Relaxed structures: HfZr3O8

In HfZr3O8, every Zr atom was replaced by Ti or Sn. Each began in the structure of HfZr3O8, and the atoms and the lattice relaxed within its symmetry.

HfTi3O8 (I-42m), unstable to distortion according to a learned potential, relaxed in PBEsol (VASP):
{"group": "I-42m", "cell": {"a": 4.834, "c": 10.29}, "sites": [["Hf", "2a", 0, 0, 0], ["O", "8i", 0.2185, 0.2185, 0.167], ["O", "8i", 0.2311, 0.2311, 0.4097], ["Ti", "2b", 0, 0, 0.5], ["Ti", "4d", 0, 0.5, 0.25]]}

HfSn3O8 (I-42m), unstable to distortion according to a learned potential, relaxed in PBEsol (VASP):
{"group": "I-42m", "cell": {"a": 5.044, "c": 10.665}, "sites": [["Hf", "2a", 0, 0, 0], ["O", "8i", 0.2217, 0.2217, 0.1576], ["O", "8i", 0.2421, 0.2421, 0.4082], ["Sn", "2b", 0, 0, 0.5], ["Sn", "4d", 0, 0.5, 0.25]]}

HfSn3O8 (I-42m), held on the lattice of HfZr3O8, relaxed in PBEsol (VASP):
{"group": "I-42m", "cell": {"a": 5.06, "c": 10.33}, "sites": [["Hf", "2a", 0, 0, 0], ["O", "8i", 0.222, 0.222, 0.1548], ["O", "8i", 0.241, 0.241, 0.405], ["Sn", "2b", 0, 0, 0.5], ["Sn", "4d", 0, 0.5, 0.25]]}
